LiScTi2O6 (R3)

The starting structure is that of NaBiTi2O6 (R3), with Na replaced by Li and Bi replaced by Sc.

How was it computed?
We optimised the atoms and lattice with plane-wave HSE06 in VASP, keeping the symmetry. We then ran RPA@r2SCAN (VASP) on the result. For comparison we relaxed it with r2SCAN (VASP).

Computing times, on virtual CPUs of a shared Intel Xeon server
Method | k-points | One run
HSE06 (VASP) | 3×3×3 | 6.2 min on 12 CPUs
r2SCAN (VASP) | 6×6×6 | 4.1 min on 1 CPU
r2SCAN+rVV10 (VASP) | 6×6×6 | 5.3 min on 1 CPU
DD-RSH-CAM (VASP) | 3×3×3 | 2.9 min on 12 CPUs
RPA@r2SCAN (VASP) | n/a | 51 min on 16 CPUs
HSE06+BSE (VASP) | 6×6×6 | 29 min on 16 CPUs
One run is the wall time to compute the 10-atom cell from scratch, at fixed geometry with those k-points, plus any analysis of its bands, orbitals and charges, which differs between methods. One run of DD-RSH-CAM (VASP) leaves out the run for its permittivity. Semilocal runs correct the energies, forces and stresses of HSE06 (VASP) for a coarse k-mesh, and a single run's time leaves them out. The time of a method with +BSE in its name includes its semilocal bands and screening, but not the run whose gap it borrows. The RPA's time for a cell covers about twenty starts of its program, on the primitive cell and several k-meshes, which count as one run.

The RPA's numerical error is about 5 meV per atom in a crystal with a clear gap and 15 in one without, or at times three times that, so it doesn't resolve smaller differences. The HSE06 k-mesh is coarse, which can put its gap about 0.05 eV off.

Where are the atoms?
The crystal is trigonal (R3). Its primitive cell in fractional coordinates:
a, b, c = 5.433, 5.433, 5.433 Å; α, β, γ = 56.37°, 56.37°, 56.37°
Li 0.7052 0.7052 0.7052
O 0.63 0.2638 0.8775
O 0.2638 0.8775 0.63
O 0.8775 0.63 0.2638
O 0.1423 0.3627 0.7732
O 0.7732 0.1423 0.3627
O 0.3627 0.7732 0.1423
Sc 0.2041 0.2041 0.2041
Ti 0.9882 0.9882 0.9882
Ti 0.4871 0.4871 0.4871

Li has 6 O at 2.13 to 2.23 Å; Sc has 6 O at 2.06 to 2.16 Å; Ti has 6 O at 1.84 to 2.12 Å.

What does the calculation predict?
Method | Band gap (eV) | Formation energy (eV/atom) | Volume per atom (Å³) | Harmonic-mean electron mass (m_e)
HSE06 | 4.97 | −3.224 | 10.39 | 1.539
r2SCAN | 3.68 | −3.346 | 10.45 | 1.660
RPA@r2SCAN | n/a | −3.230 | n/a | n/a

In HSE06 the gap is indirect. mBEEF in the program VASP has no result, as its relaxation didn't settle in 14 steps. Excitons were added by the Bethe-Salpeter equation (HSE06+BSE, in VASP), on PBEsol bands moved rigidly to the gap of HSE06. In tests, such excitons' binding energies lay up to 35% above those of published calculations. The ions are held still. In a polar crystal their screening weakens the real binding, at times severalfold if it is well under 1 eV. The equation's k-mesh and limited bands can put its refractive index 5% off, or 10% near the absorption edge. HSE06's gap is often 1 to 3 eV too narrow in a wide-gap crystal, and about 1 eV in a thin film, which puts the excitons too low by as much, and an index up to 15% too high. In HSE06+BSE, the lowest direct exciton's binding energy is 0.66 eV, the lowest bright exciton's energy is 4.45 eV and the mean refractive index at 589 nm is 2.40. The binding energy counts from the smallest direct gap, and that exciton is dark or weak.

What is known of its stability?
At 0 K, the machine-learned potential SevenNet-l3i5 finds no imaginary vibration in a supercell of 80 atoms.